Relaxed structures: WMoSSe3

One point defect at a time was put into WMoSSe3: Mo-on-S antisite; Se-on-W antisite; Mo-on-W antisite. The perfect cell has 24 atoms. Its lattice was held, and the atoms relaxed.

WMoSSe3 (P3m1), relaxed in rev-vdW-DF2 (VASP):
{"group": "P3m1", "cell": {"a": 3.268, "c": 12.872}, "sites": [["Mo", "1c", "2/3", "1/3", 0.7427], ["S", "1b", "1/3", "2/3", 0.6244], ["Se", "1b", "1/3", "2/3", 0.8749], ["Se", "1c", "2/3", "1/3", 0.1206], ["Se", "1c", "2/3", "1/3", 0.3848], ["W", "1b", "1/3", "2/3", 0.2526]]}

A neutral Mo-on-S antisite in WMoSSe3 (P3m1), 24-atom cell, spin-polarized, relaxed in rev-vdW-DF2 (VASP):
{"group": "P3m1", "cell": {"a": 6.537, "c": 12.872}, "sites": [["Mo", "1a", 0, 0, 0.4085], ["Mo", "1c", "2/3", "1/3", 0.2606], ["Mo", "3d", 0.1649, 0.3298, 0.2608], ["S", "3d", 0.5026, 0.0053, 0.3796], ["Se", "1a", 0, 0, 0.1294], ["Se", "1c", "2/3", "1/3", 0.6086], ["Se", "1c", "2/3", "1/3", 0.8739], ["Se", "3d", 0.1655, 0.331, 0.6089], ["Se", "3d", 0.1672, 0.3344, 0.8738], ["Se", "3d", 0.5005, 0.001, 0.128], ["W", "1a", 0, 0, 0.7427], ["W", "3d", 0.5007, 0.0014, 0.741]]}

A neutral Se-on-W antisite in WMoSSe3 (P3m1), 24-atom cell, relaxed in rev-vdW-DF2 (VASP):
24
Lattice="3.2684 -5.661 0 -6.5367 0 0 0 0 -12.8717" pbc="T T T"
Se 1.531 -4.627 -11.381
Se 0.016 -2.002 -11.381
Se -1.712 -4.749 -11.29
Se -3.293 -1.888 -11.326
W -0.096 -3.816 -9.604
W -3.362 -3.708 -9.614
W -4.904 -1.038 -9.614
Se -1.02 -0.576 -9.551
Se -3.247 -1.862 -7.952
Se -1.713 -4.75 -7.923
Se 1.543 -4.586 -7.794
Se 0.057 -2.012 -7.794
S -3.309 -3.78 -4.824
S -0.043 -3.786 -4.819
S -4.94 -0.956 -4.824
S -1.674 -0.953 -4.819
Mo -1.679 -4.73 -3.302
Mo 1.595 -4.726 -3.3
Mo -3.309 -1.897 -3.298
Mo -0.038 -1.896 -3.3
Se -3.309 -3.783 -1.594
Se -0.044 -3.786 -1.6
Se -4.942 -0.954 -1.594
Se -1.673 -0.953 -1.598

A neutral Mo-on-W antisite in WMoSSe3 (P3m1), 24-atom cell, relaxed in rev-vdW-DF2 (VASP):
{"group": "P3m1", "cell": {"a": 6.537, "c": 12.872}, "sites": [["Mo", "1a", 0, 0, 0.7474], ["Mo", "1c", "2/3", "1/3", 0.2573], ["Mo", "3d", 0.1667, 0.3333, 0.2573], ["S", "1a", 0, 0, 0.3756], ["S", "3d", 0, 0.5, 0.3756], ["Se", "1a", 0, 0, 0.1251], ["Se", "1c", "2/3", "1/3", 0.6156], ["Se", "1c", "2/3", "1/3", 0.879], ["Se", "3d", 0, 0.5, 0.1251], ["Se", "3d", 0.1665, 0.3329, 0.6154], ["Se", "3d", 0.1665, 0.333, 0.8792], ["W", "3d", 0.001, 0.5005, 0.7474]]}
